Relaxed structures: Sr2NCl

In Sr2NCl, every Cl atom was replaced by H or I. Each began in the structure of Sr2NCl, and the atoms and the lattice relaxed within its symmetry.

Sr2NCl (R-3m), relaxed in PBEsol (VASP):
{"group": "R-3m", "cell": {"a": 3.853, "c": 20.954}, "sites": [["Cl", "3a", 0, 0, 0], ["N", "3b", 0, 0, 0.5], ["Sr", "6c", 0, 0, 0.2306]]}

Sr2NCl (R-3m), relaxed in LDA (GPAW):
{"group": "R-3m", "cell": {"a": 3.807, "c": 20.635}, "sites": [["Cl", "3a", 0, 0, 0], ["N", "3b", 0, 0, 0.5], ["Sr", "6c", 0, 0, 0.231]]}

Sr2NCl (R-3m), relaxed in PBE+D3 (CP2K):
{"group": "R-3m", "cell": {"a": 3.879, "c": 21.196}, "sites": [["Cl", "3a", 0, 0, 0], ["N", "3b", 0, 0, 0.5], ["Sr", "6c", 0, 0, 0.2302]]}

Sr2NH (R-3m), relaxed in PBEsol (VASP):
{"group": "R-3m", "cell": {"a": 3.773, "c": 18.75}, "sites": [["H", "3a", 0, 0, 0], ["N", "3b", 0, 0, 0.5], ["Sr", "6c", 0, 0, 0.2391]]}

Sr2NI (R-3m), relaxed in LDA (GPAW):
{"group": "R-3m", "cell": {"a": 3.92, "c": 22.748}, "sites": [["I", "3a", 0, 0, 0], ["N", "3b", 0, 0, 0.5], ["Sr", "6c", 0, 0, 0.2238]]}

Sr2NI (R-3m), relaxed in PBE+D3 (CP2K):
{"group": "R-3m", "cell": {"a": 4.003, "c": 23.173}, "sites": [["I", "3a", 0, 0, 0], ["N", "3b", 0, 0, 0.5], ["Sr", "6c", 0, 0, 0.2236]]}
